Orthorhombic Zr2TiNi4Si4 from first principles

This crystal was built from Ti3Ni4Si4 (Immm) by replacing 66.7% of the Ti by Zr in an ordered pattern.

Method
VASP relaxed the cell in r2SCAN, with PBE PAW potentials (Si, Ti_sv, Ni, Zr_sv), a 450 eV cutoff, Gaussian smearing of 0.1 eV. A copy was also relaxed with the machine-learned potential PET-OMat-S.

Computing times, on virtual CPUs of a shared AMD EPYC server
Method | k-points | One run
r2SCAN (VASP) | 9×9×9 | 4 min on 16 CPUs
HSE06 (VASP) | 5×5×5 | 61 min on 16 CPUs
PET-OMat-S | n/a | under 1 s on 1 CPU
One run is the wall time to compute the 11-atom cell from scratch, at fixed geometry with those k-points, plus any analysis of its bands, orbitals and charges, which differs between methods.

The properties listed below are for a state with no moment on Ni.

Structure
The crystal is orthorhombic (Imm2). Its primitive cell in fractional coordinates:
a, b, c = 3.79, 6.367, 7.255 Å; α, β, γ = 116.02°, 105.14°, 90°
Si 0.4965 0.6867 0.993
Si 0.4965 0.3063 0.993
Si 0.786 0.786 0.5721
Si 0.2191 0.2191 0.4381
Zr 0.0008 0.0008 0.0016
Zr 0.1246 0.6246 0.2492
Ti 0.8736 0.3736 0.7473
Ni 0.6778 0.9802 0.3556
Ni 0.3236 0.0245 0.6472
Ni 0.6778 0.3754 0.3556
Ni 0.3236 0.6227 0.6472

Properties
Property | Method and value
Formation energy (eV/atom) | r2SCAN gives −0.884, PET-OMat-S gives −0.848
Volume per atom (Å³) | r2SCAN gives 13.68, PET-OMat-S gives 13.89
Bulk modulus (GPa) | PET-OMat-S gives 165

It has no band gap in r2SCAN.

Stability
At 0 K, PET-OMat-S finds no imaginary vibration in a supercell of 44 atoms. Its r2SCAN energy of mixing from Ti3Ni4Si4 and Zr3Ni4Si4 in the Immm structure is −4 meV/atom.